Sr3CaCuAgSb2 (Pm)

Sr3CaCuAgSb2 was modelled from Sr2AuSb (Fm-3m) by replacing Au by Cu, then replacing 25% of the Sr by Ca in an ordered pattern, then making a 2 + 2 superlattice of Cu and Ag (100) planes ({110} on the underlying cubic axes).

Structure relaxed by HSE06 in the program VASP. Also run on that structure: Hartree-Fock (VASP). Relaxed separately: the machine-learned potential MACE-MPA-0 and PBEsol (VASP).

Computing times, on virtual CPUs of a shared Intel Xeon server
Method | k-points | One run
HSE06 (VASP) | 3×2×2 | 18 min on 16 CPUs
PBEsol (VASP) | 4×3×2 | 3.7 min on 4 CPUs
r2SCAN (VASP) | 4×3×2 | 3.6 min on 16 CPUs
mBEEF (VASP) | 4×3×2 | 11 min on 8 CPUs
Hartree-Fock (VASP) | 3×2×1 | 7.8 min on 12 CPUs
MACE-MPA-0 | n/a | under 1 s on 1 CPU
One run is the wall time to compute the 16-atom cell from scratch, at fixed geometry with those k-points, plus any analysis of its bands, orbitals and charges, which differs between methods. Semilocal runs correct the energies, forces and stresses of HSE06 (VASP) for a coarse k-mesh, and a single run's time leaves them out.

Spin-orbit coupling is left out of the properties listed below, though the crystal holds Sb. Hartree-Fock is exact exchange with no correlation, and so no screening. Hartree-Fock typically makes a semiconductor's gap 5.9 eV too wide. The HSE06 k-mesh is coarse, which can put its gap about 0.05 eV off. A review of the runs doubts the band gap from r2SCAN (VASP) and mBEEF (VASP), as the k-points may have missed a band edge, or a crossing of bands.

Method | Band gap (eV) | Formation energy (eV/atom) | Volume per atom (Å³) | Bulk modulus (GPa)
HSE06 | 0.30 | −0.682 | 29.91 | n/a
MACE-MPA-0 | n/a | −0.608 | 30.05 | 31
Hartree-Fock | 3.64 | n/a | n/a | n/a
PBEsol | 0.09 | −0.606 | 28.39 | n/a

At 0 K, MACE-MPA-0 finds no imaginary vibration in a supercell of 64 atoms.

The crystal is monoclinic (Pm). Its primitive cell in POSCAR format:
Sr3CaCuAgSb2
1.0
5.5284 0 0
0 7.8243 -0.0003
0 -0.0005 11.0625
Ca Sr Sb Ag Cu
2 6 4 2 2
Direct
0 0.2487 0.2519
0 0.2506 0.7482
0.5 0.7491 0.9986
0.5 0.7517 0.5014
0 0.7521 0.2519
0 0.7478 0.7483
0.5 0.2518 0.9977
0.5 0.2482 0.5022
0 0.49 0.9995
0 0.4893 0.5004
0.5 0.011 0.2502
0.5 0.0092 0.7498
0 0.0085 0.9993
0.5 0.4916 0.2508
0 0.0078 0.5011
0.5 0.4926 0.7488